Relaxed structures: Al2NP

In Al2NP, every Al atom was replaced by Ga or In. Each began in the structure of Al2NP, and the atoms and the lattice relaxed within its symmetry.

Ga2NP (R3m), held on the lattice of Al2NP, relaxed in PBE (VASP):
{"group": "R3m", "cell": {"a": 3.48, "c": 17.483}, "sites": [["Ga", "3a", 0, 0, 0.0926], ["Ga", "3a", 0, 0, 0.616], ["N", "3a", 0, 0, 0.7277], ["P", "3a", 0, 0, 0.2259]]}
